Relaxed structures: Ga2PSb

In Ga2PSb, one Sb atom in 9 was replaced by Si, S or Te. All runs used one cell of 36 atoms, in which the atoms and the lattice relaxed.

Si substituting for Sb in Ga2PSb (P3m1), 1 in 9, relaxed in PBE (VASP):
{"group": "R3m", "cell": {"a": 12.269, "c": 20.496}, "sites": [["Ga", "3a", 0, 0, 0.0674], ["Ga", "3a", 0, 0, 0.3893], ["Ga", "3a", 0, 0, 0.7339], ["Ga", "9b", 0.2041, 0.1021, 0.2209], ["Ga", "9b", 0.222, 0.444, 0.5506], ["Ga", "9b", 0.2222, 0.4443, 0.2168], ["Ga", "18c", 0.0002, 0.332, 0.0672], ["P", "9b", 0.2203, 0.1101, 0.4338], ["P", "9b", 0.221, 0.1105, 0.1038], ["P", "9b", 0.222, 0.444, 0.4347], ["Sb", "3a", 0, 0, 0.603], ["Sb", "3a", 0, 0, 0.9365], ["Sb", "18c", 0.003, 0.3349, 0.936], ["Si", "3a", 0, 0, 0.269]]}

S substituting for Sb in Ga2PSb (P3m1), 1 in 9, relaxed in PBE (VASP):
{"group": "R3m", "cell": {"a": 12.348, "c": 20.392}, "sites": [["Ga", "3a", 0, 0, 0.0672], ["Ga", "3a", 0, 0, 0.3982], ["Ga", "3a", 0, 0, 0.7345], ["Ga", "9b", 0.213, 0.1065, 0.2209], ["Ga", "9b", 0.2195, 0.1098, 0.549], ["Ga", "9b", 0.2213, 0.1107, 0.885], ["Ga", "18c", 0.0002, 0.3348, 0.4011], ["P", "9b", 0.2196, 0.1098, 0.1033], ["P", "9b", 0.2219, 0.1109, 0.7684], ["P", "9b", 0.222, 0.444, 0.0983], ["S", "3a", 0, 0, 0.2651], ["Sb", "3a", 0, 0, 0.6024], ["Sb", "3a", 0, 0, 0.9365], ["Sb", "18c", 0.0004, 0.3365, 0.9358]]}

Te substituting for Sb in Ga2PSb (P3m1), 1 in 9, relaxed in PBE (VASP):
{"group": "R3m", "cell": {"a": 12.445, "c": 20.488}, "sites": [["Ga", "3a", 0, 0, 0.0674], ["Ga", "3a", 0, 0, 0.4064], ["Ga", "3a", 0, 0, 0.7341], ["Ga", "9b", 0.2182, 0.4364, 0.8837], ["Ga", "9b", 0.2211, 0.1105, 0.5506], ["Ga", "9b", 0.2214, 0.1107, 0.8849], ["Ga", "18c", 0.001, 0.334, 0.4009], ["P", "9b", 0.2216, 0.4432, 0.1004], ["P", "9b", 0.2217, 0.1109, 0.7682], ["P", "9b", 0.2222, 0.1111, 0.1009], ["Sb", "3a", 0, 0, 0.602], ["Sb", "3a", 0, 0, 0.9359], ["Sb", "18c", 0.002, 0.3351, 0.2691], ["Te", "3a", 0, 0, 0.2683]]}
